Tetragonal Pb4HgS3Se2 from first principles

This crystal was derived from Pb4CdS3Se2 (I4mm; itself made from PbS by substitution) by replacing Cd by Hg.

How was it computed?
Structure relaxed by r2SCAN in the program VASP. Relaxed separately: PBEsol (VASP) and the machine-learned potential PET-OMat-S.

Computing times, on virtual CPUs of a shared Intel Xeon server
Method | k-points | One run
r2SCAN (VASP) | 8×8×8 | 4.3 min on 12 CPUs
PBEsol (VASP) | 8×8×8 | 3.9 min on 2 CPUs
revTPSS (VASP) | 8×8×8 | 9.4 min on 2 CPUs
mTASK (VASP) | 8×8×8 | 4 min on 4 CPUs
HSE06 (VASP) | 4×4×4 | 20 min on 16 CPUs
PET-OMat-S | n/a | under 1 s on 1 CPU
One run is the wall time to compute the 10-atom cell from scratch, at fixed geometry with those k-points, plus any analysis of its bands, orbitals and charges, which differs between methods.

A machine-learned potential finds that this structure, once disturbed, distorts and gains at least 18 meV per atom. The formation energy's elemental references include the S8 molecule. The density of states is a broadened average over interpolated bands, and can be 20% or more from the value at the Fermi level itself.

Where are the atoms?
The crystal is tetragonal (I4mm). Its primitive cell in POSCAR format:
Pb4HgS3Se2
1.0
0 -4.2406 0
-4.2406 0 0
2.1203 -2.1203 -14.8807
S Se Hg Pb
3 2 1 4
Direct
0.6952 0.3048 0.6096
0.3014 0.6986 0.3971
0.8967 0.1033 0.2067
0.1001 0.8999 0.7997
0.5059 0.4941 0.9881
0.603 0.397 0.794
0.0012 0.9988 0.9976
0.1983 0.8017 0.6033
0.7998 0.2002 0.4003
0.3982 0.6018 0.2036

What does the calculation predict?
Property | Method and value
Formation energy (eV/atom) | r2SCAN gives −0.541, PBEsol gives −0.435, PET-OMat-S gives −0.437
Volume per atom (Å³) | r2SCAN gives 26.76, PBEsol gives 25.73, PET-OMat-S gives 27.34
Bulk modulus (GPa) | PET-OMat-S gives 37
Density of states at E_F (states/eV per atom) | r2SCAN gives 0.05, PBEsol gives 0.10

It has no band gap in r2SCAN.

What is known of its stability?
At 0 K, PET-OMat-S finds it unstable, with imaginary vibration in a supercell of 40 atoms (down to 90i cm⁻¹).